Relaxed structures: In5Al3As4Sb4

In In5Al3As4Sb4, one Sb atom in 12 (site 4 of 4) was replaced by Ge, Se or Te. All runs used one cell of 48 atoms, in which the atoms and the lattice relaxed.

Ge substituting for Sb (site 4 of 4) in In5Al3As4Sb4 (R3m), 1 in 12, relaxed in r2SCAN:
48
Lattice="0 7.5214 -0.0003 -6.5158 3.7607 -0.0002 0 -2.5083 28.6229" pbc="T T T"
As 0 -0.001 0.093
As -2.173 3.76 0.093
As -4.343 7.521 0.093
Al -4.344 2.507 0.761
Al 0 2.507 0.761
Al -2.172 6.267 0.761
As -4.344 2.507 3.223
As 0 2.507 3.223
As -2.172 6.267 3.223
In -2.171 1.253 4.091
In -4.344 5.014 4.09
In 0 5.015 4.09
Sb -2.171 1.253 6.935
Sb -4.345 5.014 6.935
Sb 0 5.016 6.935
Al 0 0.001 7.83
Al -2.172 3.761 7.823
Al -4.344 7.522 7.823
Sb 0 0 10.496
Sb -2.172 3.76 10.487
Sb -4.344 7.521 10.487
In -4.341 2.506 11.648
In 0 2.511 11.648
In -2.175 6.266 11.648
As -4.338 2.503 14.269
As 0 2.514 14.269
As -2.178 6.264 14.269
In -2.164 1.249 15.161
In -4.352 5.009 15.161
In 0 5.024 15.16
Sb -2.11 1.217 17.976
Sb -4.406 4.977 17.976
Sb 0 5.084 17.976
In -2.172 3.761 19.105
In -4.344 7.522 19.105
In 0 0 19.385
Sb -2.172 3.759 21.898
Sb -4.344 7.52 21.898
Ge 0 -0.002 21.981
Al 0 2.373 22.703
Al -4.459 2.573 22.703
Al -2.057 6.334 22.703
As -4.341 2.503 25.171
As 0 2.509 25.171
As -2.175 6.264 25.171
In -2.166 1.248 26.045
In -4.35 5.009 26.045
In 0 5.019 26.045

Ge substituting for Sb (site 4 of 4) in In5Al3As4Sb4 (R3m), 1 in 12, relaxed in PBEsol (doubtful: it relaxed to a cell whose proportions differ from the given one's by over 8%):
48
Lattice="0 7.4962 -0.0006 -6.4938 3.7481 -0.0003 0 -2.5009 28.5166" pbc="T T T"
As 0 -0.001 0.096
As -2.165 3.748 0.096
As -4.329 7.496 0.095
Al -2.165 6.247 0.75
Al -4.329 2.499 0.75
Al 0 2.499 0.751
As -4.329 2.499 3.212
As 0 2.5 3.212
As -2.165 6.247 3.211
In -2.164 1.25 4.07
In -4.33 4.998 4.07
In 0 4.999 4.07
Sb -2.163 1.249 6.902
Sb -4.331 4.998 6.902
Sb 0 5 6.902
Al 0 0.001 7.798
Al -2.165 3.749 7.789
Al -4.329 7.497 7.789
Sb -2.165 3.748 10.447
Sb -4.329 7.496 10.447
Sb 0 0 10.459
In -4.325 2.496 11.608
In 0 2.503 11.608
In -2.168 6.245 11.608
As -4.323 2.494 14.221
As 0 2.505 14.221
As -2.171 6.242 14.22
In -2.156 1.243 15.1
In -4.338 4.992 15.1
In 0 5.007 15.1
Sb -2.096 1.208 17.908
Sb -4.397 4.956 17.908
Sb 0 5.073 17.908
In -2.165 3.747 19.034
In -4.329 7.495 19.033
In 0 -0.002 19.325
Sb -2.165 3.745 21.817
Sb -4.329 7.493 21.816
Ge 0 -0.003 21.91
Al 0 2.369 22.618
Al -4.439 2.56 22.618
Al -2.055 6.308 22.618
As -4.323 2.492 25.083
As 0 2.502 25.082
As -2.171 6.24 25.082
In -2.156 1.242 25.952
In -4.338 4.99 25.951
In 0 5.004 25.952

Se substituting for Sb (site 4 of 4) in In5Al3As4Sb4 (R3m), 1 in 12, relaxed in r2SCAN:
48
Lattice="0 7.5694 -0.0015 -6.5563 3.7847 -0.0007 0 -2.5287 28.5744" pbc="T T T"
As 0 -0.005 0.127
As -2.19 3.789 0.126
As -4.366 7.573 0.125
Al -4.371 2.525 0.791
Al 0 2.525 0.78
Al -2.185 6.31 0.79
As -4.371 2.523 3.241
As 0 2.523 3.232
As -2.185 6.308 3.24
In -2.185 1.263 4.102
In -4.372 5.048 4.101
In 0 5.046 4.101
Sb -2.185 1.262 6.943
Sb -4.371 5.047 6.942
Sb 0 5.045 6.942
Al 0 0 7.819
Al -2.186 3.785 7.821
Al -4.371 7.57 7.82
Sb 0 -0.005 10.48
Sb -2.185 3.781 10.483
Sb -4.371 7.566 10.482
In -4.372 2.521 11.592
In 0 2.518 11.591
In -2.185 6.306 11.591
As -4.371 2.521 14.234
As 0 2.521 14.233
As -2.186 6.306 14.233
In -2.181 1.257 15.064
In -4.375 5.042 15.063
In 0 5.049 15.064
Sb -2.191 1.26 17.917
Sb -4.365 5.045 17.916
Sb 0 5.033 17.916
In 0 -0.006 19.001
In -2.186 3.78 19.018
In -4.37 7.565 19.017
Sb -2.185 3.778 21.842
Sb -4.371 7.563 21.841
Se 0 -0.007 21.925
Al -4.427 2.548 22.743
Al 0 2.453 22.743
Al -2.13 6.333 22.743
As -4.39 2.529 25.173
As 0 2.497 25.173
As -2.166 6.314 25.172
In -2.195 1.263 26.051
In -4.361 5.047 26.05
In 0 5.03 26.051

Se substituting for Sb (site 4 of 4) in In5Al3As4Sb4 (R3m), 1 in 12, relaxed in PBEsol (doubtful: it relaxed to a cell whose proportions differ from the given one's by over 8%):
48
Lattice="0 7.5419 -0.0018 -6.5318 3.7709 -0.0009 0 -2.5207 28.433" pbc="T T T"
As 0 -0.005 0.13
As -2.183 3.776 0.128
As -4.349 7.546 0.127
Al -4.354 2.516 0.777
Al 0 2.516 0.764
Al -2.177 6.287 0.777
As -4.355 2.514 3.228
As 0 2.514 3.217
As -2.177 6.285 3.227
In -2.176 1.258 4.08
In -4.356 5.029 4.079
In 0 5.027 4.079
Sb -2.177 1.258 6.906
Sb -4.355 5.029 6.905
Sb 0 5.027 6.905
Al 0 0 7.782
Al -2.178 3.772 7.782
Al -4.354 7.543 7.781
Sb 0 -0.006 10.436
Sb -2.177 3.767 10.435
Sb -4.355 7.537 10.434
In -4.354 2.51 11.541
In 0 2.509 11.539
In -2.178 6.281 11.54
As -4.352 2.51 14.172
As 0 2.514 14.171
As -2.18 6.281 14.171
In -2.17 1.25 14.995
In -4.362 5.021 14.994
In 0 5.034 14.995
Sb -2.181 1.254 17.83
Sb -4.351 5.025 17.83
Sb 0 5.016 17.83
In 0 -0.007 18.92
In -2.178 3.766 18.925
In -4.354 7.537 18.924
Sb -2.178 3.762 21.729
Sb -4.354 7.533 21.728
Se 0 -0.009 21.788
Al 0 2.438 22.618
Al -4.414 2.538 22.619
Al -2.118 6.309 22.618
As 0 2.487 25.05
As -2.157 6.291 25.05
As -4.375 2.52 25.051
In -2.188 1.259 25.919
In -4.344 5.03 25.918
In 0 5.011 25.919

Te substituting for Sb (site 4 of 4) in In5Al3As4Sb4 (R3m), 1 in 12, relaxed in r2SCAN:
48
Lattice="0 7.6028 -0.0023 -6.5758 3.8014 -0.0011 0 -2.5428 28.6179" pbc="T T T"
As 0 0.001 0.158
As -2.194 3.806 0.156
As -4.382 7.607 0.155
Al -4.384 2.536 0.815
Al 0 2.536 0.808
Al -2.192 6.338 0.813
As -4.384 2.534 3.266
As 0 2.534 3.261
As -2.192 6.336 3.264
In -2.192 1.267 4.108
In -4.384 5.069 4.107
In 0 5.067 4.107
Sb -2.192 1.266 6.953
Sb -4.384 5.067 6.952
Sb 0 5.066 6.952
Al 0 -0.003 7.819
Al -2.192 3.799 7.822
Al -4.384 7.6 7.821
Sb 0 -0.007 10.483
Sb -2.192 3.795 10.488
Sb -4.384 7.597 10.487
In -4.386 2.528 11.583
In 0 2.524 11.582
In -2.19 6.33 11.582
As -4.387 2.531 14.231
As 0 2.524 14.231
As -2.189 6.332 14.23
In -2.196 1.262 15.047
In -4.38 5.063 15.046
In 0 5.057 15.046
Sb -2.226 1.282 17.906
Sb 0 5.024 17.905
Sb -4.35 5.084 17.905
In 0 -0.006 18.869
In -2.192 3.796 19.04
In -4.384 7.597 19.039
Te 0 -0.005 21.884
Sb -2.193 3.796 21.877
Sb -4.383 7.597 21.875
Al -4.335 2.497 22.842
Al 0 2.585 22.841
Al -2.241 6.298 22.84
As -4.396 2.536 25.263
As 0 2.516 25.263
As -2.18 6.338 25.262
In -2.201 1.266 26.13
In -4.374 5.068 26.128
In 0 5.051 26.129

Te substituting for Sb (site 4 of 4) in In5Al3As4Sb4 (R3m), 1 in 12, relaxed in PBEsol (doubtful: it relaxed to a cell whose proportions differ from the given one's by over 8%):
48
Lattice="0 7.5737 -0.0028 -6.5498 3.7868 -0.0014 0 -2.5351 28.4806" pbc="T T T"
As 0 0 0.162
As -2.186 3.792 0.16
As -4.364 7.579 0.158
Al -4.367 2.526 0.8
Al 0 2.526 0.792
Al -2.183 6.313 0.799
As 0 2.524 3.245
As -4.367 2.524 3.251
As -2.183 6.311 3.25
In -2.183 1.262 4.087
In -4.367 5.049 4.086
In 0 5.047 4.085
Sb -2.183 1.261 6.916
Sb -4.366 5.048 6.915
Sb 0 5.047 6.915
Al 0 -0.003 7.781
Al -2.183 3.785 7.783
Al -4.366 7.572 7.781
Sb 0 -0.007 10.437
Sb -2.183 3.78 10.44
Sb -4.366 7.567 10.438
In -4.368 2.518 11.532
In 0 2.515 11.531
In -2.182 6.305 11.53
As -4.369 2.52 14.168
As 0 2.516 14.168
As -2.181 6.307 14.167
In -2.185 1.256 14.979
In -4.365 5.043 14.977
In 0 5.039 14.977
Sb -2.218 1.276 17.82
Sb 0 5.003 17.819
Sb -4.332 5.063 17.819
In 0 -0.008 18.787
In -2.183 3.779 18.95
In -4.366 7.566 18.948
Te 0 -0.007 21.765
Sb -2.184 3.779 21.765
Sb -4.365 7.566 21.764
Al -4.322 2.487 22.724
Al 0 2.569 22.724
Al -2.228 6.274 22.723
As -4.381 2.525 25.148
As 0 2.501 25.147
As -2.169 6.312 25.146
In -2.195 1.26 26.003
In -4.355 5.047 26.002
In 0 5.026 26.002
